Relaxed structures: Hf2CuAl3

One point defect at a time was put into Hf2CuAl3: Al vacancy (next to 2 Al and 1 Cu); Hf vacancy (site 2 of 2). The perfect cell has 36 atoms. Its lattice was held, and the atoms relaxed.

A neutral Al vacancy (next to 2 Al and 1 Cu) in Hf2CuAl3 (Cm), 36-atom cell, relaxed in PBEsol (VASP):
35
Lattice="-4.8754 -6.4335 -0.1082 -4.8754 6.4335 -0.1082 -1.5687 0 -9.5792" pbc="T T T"
Al -10.542 0 -8.836
Al -5.578 -1.967 -8.666
Al -5.578 1.967 -8.666
Hf -7.588 -4.313 -8.599
Hf -7.656 0 -8.636
Hf -7.588 4.313 -8.599
Al -4.565 -4.246 -7.943
Al -4.565 4.246 -7.943
Cu -7.374 -2.133 -6.714
Cu -7.374 2.133 -6.714
Cu -2.633 0 -6.617
Hf -9.449 0 -6.066
Al -6.593 -4.298 -5.862
Hf -4.545 -2.15 -5.945
Al -6.619 0 -5.856
Hf -4.545 2.15 -5.945
Al -6.593 4.298 -5.862
Al -4.857 -4.293 -3.952
Al -4.852 0 -3.984
Al -4.857 4.293 -3.952
Hf -6.804 -2.151 -3.82
Hf -6.804 2.151 -3.82
Hf -1.944 0 -3.742
Al -8.612 0 -3.245
Al -3.756 -2.143 -3.127
Al -3.756 2.143 -3.127
Cu -6.604 -4.291 -1.892
Cu -6.582 0 -1.905
Cu -6.604 4.291 -1.892
Hf -3.765 -4.278 -1.153
Hf -3.783 0 -1.171
Hf -3.765 4.278 -1.153
Al -5.785 -2.158 -1.013
Al -0.92 0 -0.963
Al -5.785 2.158 -1.013

A neutral Hf vacancy (site 2 of 2) in Hf2CuAl3 (Cm), 36-atom cell, relaxed in PBEsol (VASP):
35
Lattice="-4.8754 -6.4335 -0.1082 -4.8754 6.4335 -0.1082 -1.5687 0 -9.5792" pbc="T T T"
Al -10.351 0 -8.992
Hf -7.583 -4.389 -8.613
Al -5.778 -2.106 -8.594
Al -5.778 2.106 -8.594
Hf -7.583 4.389 -8.613
Al -9.273 -2.142 -8.149
Al -9.273 2.142 -8.149
Al -4.537 0 -7.9
Cu -2.492 0 -6.579
Cu -7.487 -2.177 -6.534
Cu -7.487 2.177 -6.534
Hf -9.438 0 -6.115
Hf -4.533 -2.139 -5.953
Al -6.574 0 -5.994
Hf -4.533 2.139 -5.953
Al -6.567 -4.294 -5.858
Al -6.567 4.294 -5.858
Al -4.805 -4.285 -3.993
Al -4.867 0 -3.979
Al -4.805 4.285 -3.993
Hf -6.768 -2.15 -3.784
Hf -6.768 2.15 -3.784
Hf -1.902 0 -3.729
Al -3.722 -2.109 -3.162
Al -8.636 0 -3.222
Al -3.722 2.109 -3.162
Cu -6.587 -4.288 -1.91
Cu -6.652 0 -1.882
Cu -6.587 4.288 -1.91
Hf -3.853 -4.147 -1.208
Hf -3.798 0 -1.154
Hf -3.853 4.147 -1.208
Al -0.912 0 -0.98
Al -5.915 -2.093 -0.939
Al -5.915 2.093 -0.939
